Relaxed structures: InGa2Al3As6

A uniaxial stress strained InGa2Al3As6 along [11-20]. Positive strain is tensile. Indices refer to the conventional cell of the ordered crystal (P3m1). The atoms and the rest of the lattice relaxed, so that the only stress is the imposed one.

InGa2Al3As6 (P3m1), relaxed in PBEsol (GPAW):
{"group": "P3m1", "cell": {"a": 4.054, "c": 20.049}, "sites": [["Al", "1a", 0, 0, 0.4971], ["Al", "1c", "2/3", "1/3", 0.0052], ["Al", "1c", "2/3", "1/3", 0.6605], ["As", "1a", 0, 0, 0.2929], ["As", "1a", 0, 0, 0.6204], ["As", "1a", 0, 0, 0.9655], ["As", "1c", "2/3", "1/3", 0.1285], ["As", "1c", "2/3", "1/3", 0.4571], ["As", "1c", "2/3", "1/3", 0.7829], ["Ga", "1a", 0, 0, 0.1696], ["Ga", "1c", "2/3", "1/3", 0.3337], ["In", "1a", 0, 0, 0.8346]]}

InGa2Al3As6 (P3m1), -1.6% uniaxial strain along [11-20], relaxed in HSE06 (VASP):
{"group": "Cm", "cell": {"a": 7.049, "b": 3.979, "c": 20.064, "beta": 90.0}, "sites": [["Al", "2a", 0.3339, 0, 0.3397], ["Al", "2a", 0.334, 0, 0.9941], ["Al", "2a", 0.4995, 0.5, 0.5029], ["As", "2a", 0.0025, 0, 0.7072], ["As", "2a", 0.003, 0, 0.3801], ["As", "2a", 0.003, 0, 0.0342], ["As", "2a", 0.3299, 0, 0.2178], ["As", "2a", 0.3304, 0, 0.5433], ["As", "2a", 0.3307, 0, 0.8712], ["Ga", "2a", 0.3337, 0, 0.6663], ["Ga", "2a", 0.4996, 0.5, 0.83], ["In", "2a", 0.4999, 0.5, 0.1652]]}

InGa2Al3As6 (P3m1), -1.6% uniaxial strain along [11-20], relaxed in PBEsol (GPAW):
{"group": "Cm", "cell": {"a": 7.06, "b": 3.989, "c": 20.098, "beta": 90.0}, "sites": [["Al", "2a", 0.3342, 0, 0.0054], ["Al", "2a", 0.3342, 0, 0.6606], ["Al", "2a", 0.4993, 0.5, 0.4972], ["As", "2a", 0.0027, 0, 0.2928], ["As", "2a", 0.0033, 0, 0.9654], ["As", "2a", 0.0033, 0, 0.6201], ["As", "2a", 0.3297, 0, 0.7826], ["As", "2a", 0.3302, 0, 0.4568], ["As", "2a", 0.3304, 0, 0.1284], ["Ga", "2a", 0.3339, 0, 0.3339], ["Ga", "2a", 0.4993, 0.5, 0.1698], ["In", "2a", 0.4995, 0.5, 0.8349]]}

InGa2Al3As6 (P3m1), -1.6% uniaxial strain along [11-20], relaxed in r2SCAN (VASP):
{"group": "Cm", "cell": {"a": 7.048, "b": 3.983, "c": 20.094, "beta": 90.0}, "sites": [["Al", "2a", 0.3339, 0, 0.0061], ["Al", "2a", 0.3342, 0, 0.6602], ["Al", "2a", 0.4997, 0.5, 0.4969], ["As", "2a", 0.0022, 0, 0.2929], ["As", "2a", 0.0029, 0, 0.9661], ["As", "2a", 0.0032, 0, 0.6196], ["As", "2a", 0.3303, 0, 0.7818], ["As", "2a", 0.3304, 0, 0.129], ["As", "2a", 0.3307, 0, 0.4565], ["Ga", "2a", 0.3335, 0, 0.3338], ["Ga", "2a", 0.499, 0.5, 0.1703], ["In", "2a", 0.0001, 0, 0.835]]}

InGa2Al3As6 (P3m1), -0.8% uniaxial strain along [11-20], relaxed in PBEsol (GPAW):
{"group": "Cm", "cell": {"a": 7.04, "b": 4.021, "c": 20.074, "beta": 90.0}, "sites": [["Al", "2a", 0.3338, 0, 0.0053], ["Al", "2a", 0.3338, 0, 0.6605], ["Al", "2a", 0.4996, 0.5, 0.4971], ["As", "2a", 0.0014, 0, 0.2929], ["As", "2a", 0.0016, 0, 0.9655], ["As", "2a", 0.0017, 0, 0.6203], ["As", "2a", 0.3315, 0, 0.7827], ["As", "2a", 0.3317, 0, 0.457], ["As", "2a", 0.3319, 0, 0.1285], ["Ga", "2a", 0.3336, 0, 0.3338], ["Ga", "2a", 0.4996, 0.5, 0.1697], ["In", "2a", 0.4997, 0.5, 0.8348]]}

InGa2Al3As6 (P3m1), -0.8% uniaxial strain along [11-20], relaxed in r2SCAN (VASP):
{"group": "Cm", "cell": {"a": 7.03, "b": 4.016, "c": 20.072, "beta": 90.0}, "sites": [["Al", "2a", 0.3336, 0, 0.0059], ["Al", "2a", 0.3338, 0, 0.6601], ["Al", "2a", 0.4998, 0.5, 0.4968], ["As", "2a", 0.0011, 0, 0.293], ["As", "2a", 0.0015, 0, 0.9661], ["As", "2a", 0.0016, 0, 0.6198], ["As", "2a", 0.3318, 0, 0.129], ["As", "2a", 0.3318, 0, 0.782], ["As", "2a", 0.332, 0, 0.4566], ["Ga", "2a", 0.3335, 0, 0.3338], ["Ga", "2a", 0.4994, 0.5, 0.1702], ["In", "2a", 0.0001, 0, 0.8348]]}

InGa2Al3As6 (P3m1), +0.8% uniaxial strain along [11-20], relaxed in HSE06 (VASP):
{"group": "Cm", "cell": {"a": 7.003, "b": 4.076, "c": 20.013, "beta": 90.0}, "sites": [["Al", "2a", 0.1669, 0.5, 0.3399], ["Al", "2a", 0.167, 0.5, 0.9945], ["Al", "2a", 0.4997, 0.5, 0.5031], ["As", "2a", 0.001, 0, 0.7069], ["As", "2a", 0.0011, 0, 0.3797], ["As", "2a", 0.0011, 0, 0.034], ["As", "2a", 0.1654, 0.5, 0.2175], ["As", "2a", 0.1656, 0.5, 0.543], ["As", "2a", 0.1657, 0.5, 0.8711], ["Ga", "2a", 0.1669, 0.5, 0.6665], ["Ga", "2a", 0.4998, 0.5, 0.8303], ["In", "2a", 0.4999, 0.5, 0.1656]]}

InGa2Al3As6 (P3m1), +0.8% uniaxial strain along [11-20], relaxed in PBEsol (GPAW):
{"group": "Cm", "cell": {"a": 7.001, "b": 4.086, "c": 20.024, "beta": 90.0}, "sites": [["Al", "2a", 0.1672, 0.5, 0.005], ["Al", "2a", 0.1672, 0.5, 0.6604], ["Al", "2a", 0.4996, 0.5, 0.497], ["As", "2a", 0.0014, 0, 0.293], ["As", "2a", 0.0017, 0, 0.9656], ["As", "2a", 0.0017, 0, 0.6205], ["As", "2a", 0.1648, 0.5, 0.783], ["As", "2a", 0.165, 0.5, 0.4572], ["As", "2a", 0.1651, 0.5, 0.1286], ["Ga", "2a", 0.167, 0.5, 0.3336], ["Ga", "2a", 0.4996, 0.5, 0.1695], ["In", "2a", 0.4997, 0.5, 0.8345]]}

InGa2Al3As6 (P3m1), +0.8% uniaxial strain along [11-20], relaxed in r2SCAN (VASP):
{"group": "Cm", "cell": {"a": 6.993, "b": 4.081, "c": 20.028, "beta": 90.0}, "sites": [["Al", "2a", 0.167, 0.5, 0.0057], ["Al", "2a", 0.1672, 0.5, 0.66], ["Al", "2a", 0.4998, 0.5, 0.4967], ["As", "2a", 0.0011, 0, 0.2931], ["As", "2a", 0.0015, 0, 0.9662], ["As", "2a", 0.0017, 0, 0.62], ["As", "2a", 0.1651, 0.5, 0.1291], ["As", "2a", 0.1652, 0.5, 0.7822], ["As", "2a", 0.1653, 0.5, 0.4568], ["Ga", "2a", 0.1667, 0.5, 0.3337], ["Ga", "2a", 0.4994, 0.5, 0.1699], ["In", "2a", 0.0001, 0, 0.8345]]}

InGa2Al3As6 (P3m1), +1.6% uniaxial strain along [11-20], relaxed in HSE06 (VASP):
{"group": "Cm", "cell": {"a": 6.986, "b": 4.108, "c": 19.992, "beta": 90.0}, "sites": [["Al", "2a", 0.1672, 0.5, 0.34], ["Al", "2a", 0.1673, 0.5, 0.9946], ["Al", "2a", 0.4994, 0.5, 0.5031], ["As", "2a", 0.0021, 0, 0.7068], ["As", "2a", 0.0025, 0, 0.3796], ["As", "2a", 0.0026, 0, 0.0339], ["As", "2a", 0.1637, 0.5, 0.2173], ["As", "2a", 0.1641, 0.5, 0.5428], ["As", "2a", 0.1645, 0.5, 0.871], ["Ga", "2a", 0.1671, 0.5, 0.6665], ["Ga", "2a", 0.4995, 0.5, 0.8304], ["In", "2a", 0.4998, 0.5, 0.1658]]}

InGa2Al3As6 (P3m1), +1.6% uniaxial strain along [11-20], relaxed in PBEsol (GPAW):
{"group": "Cm", "cell": {"a": 6.981, "b": 4.118, "c": 19.999, "beta": 90.0}, "sites": [["Al", "2a", 0.1677, 0.5, 0.0049], ["Al", "2a", 0.1677, 0.5, 0.6603], ["Al", "2a", 0.4991, 0.5, 0.497], ["As", "2a", 0.0029, 0, 0.2931], ["As", "2a", 0.0035, 0, 0.9657], ["As", "2a", 0.0035, 0, 0.6207], ["As", "2a", 0.1628, 0.5, 0.7831], ["As", "2a", 0.1633, 0.5, 0.4574], ["As", "2a", 0.1636, 0.5, 0.1286], ["Ga", "2a", 0.1674, 0.5, 0.3336], ["Ga", "2a", 0.4991, 0.5, 0.1694], ["In", "2a", 0.4994, 0.5, 0.8343]]}

InGa2Al3As6 (P3m1), +1.6% uniaxial strain along [11-20], relaxed in r2SCAN (VASP):
{"group": "Cm", "cell": {"a": 6.975, "b": 4.113, "c": 20.005, "beta": 90.0}, "sites": [["Al", "2a", 0.1675, 0.5, 0.0056], ["Al", "2a", 0.1677, 0.5, 0.66], ["Al", "2a", 0.4995, 0.5, 0.4967], ["As", "2a", 0.0022, 0, 0.2932], ["As", "2a", 0.0031, 0, 0.9663], ["As", "2a", 0.0033, 0, 0.6202], ["As", "2a", 0.1635, 0.5, 0.7824], ["As", "2a", 0.1637, 0.5, 0.1291], ["As", "2a", 0.1639, 0.5, 0.457], ["Ga", "2a", 0.1669, 0.5, 0.3336], ["Ga", "2a", 0.4989, 0.5, 0.1698], ["In", "2a", 0, 0, 0.8344]]}

InGa2Al3As6 (P3m1), +1.6% uniaxial strain along [11-20], other dimensions held, relaxed in HSE06 (VASP):
{"group": "Cm", "cell": {"a": 7.004, "b": 4.108, "c": 19.998, "beta": 90.0}, "sites": [["Al", "2a", 0.1672, 0.5, 0.66], ["Al", "2a", 0.1672, 0.5, 0.0054], ["Al", "2a", 0.4995, 0.5, 0.4969], ["As", "2a", 0.0018, 0, 0.2932], ["As", "2a", 0.0021, 0, 0.6204], ["As", "2a", 0.0022, 0, 0.9661], ["As", "2a", 0.1642, 0.5, 0.7827], ["As", "2a", 0.1645, 0.5, 0.4572], ["As", "2a", 0.1648, 0.5, 0.129], ["Ga", "2a", 0.167, 0.5, 0.3335], ["Ga", "2a", 0.4996, 0.5, 0.1696], ["In", "2a", 0.4998, 0.5, 0.8341]]}

InGa2Al3As6 (P3m1), +1.6% uniaxial strain along [11-20], other dimensions held, relaxed in PBEsol (GPAW):
{"group": "Cm", "cell": {"a": 7.021, "b": 4.118, "c": 20.05, "beta": 90.0}, "sites": [["Al", "2a", 0.1674, 0.5, 0.6604], ["Al", "2a", 0.1674, 0.5, 0.0049], ["Al", "2a", 0.4994, 0.5, 0.497], ["As", "2a", 0.0021, 0, 0.2931], ["As", "2a", 0.0024, 0, 0.6207], ["As", "2a", 0.0025, 0, 0.9656], ["As", "2a", 0.164, 0.5, 0.7832], ["As", "2a", 0.1643, 0.5, 0.4574], ["As", "2a", 0.1645, 0.5, 0.1286], ["Ga", "2a", 0.1672, 0.5, 0.3336], ["Ga", "2a", 0.4994, 0.5, 0.1694], ["In", "2a", 0.4996, 0.5, 0.8343]]}

InGa2Al3As6 (P3m1), +1.6% uniaxial strain along [11-20], other dimensions held, relaxed in r2SCAN (VASP):
{"group": "Cm", "cell": {"a": 7.012, "b": 4.113, "c": 20.049, "beta": 90.0}, "sites": [["Al", "2a", 0.1672, 0.5, 0.0055], ["Al", "2a", 0.1674, 0.5, 0.66], ["Al", "2a", 0.4996, 0.5, 0.4967], ["As", "2a", 0.0017, 0, 0.2932], ["As", "2a", 0.0022, 0, 0.9662], ["As", "2a", 0.0023, 0, 0.6202], ["As", "2a", 0.1643, 0.5, 0.7824], ["As", "2a", 0.1645, 0.5, 0.129], ["As", "2a", 0.1646, 0.5, 0.457], ["Ga", "2a", 0.167, 0.5, 0.3336], ["Ga", "2a", 0.4992, 0.5, 0.1698], ["In", "2a", 0.5, 0.5, 0.8343]]}
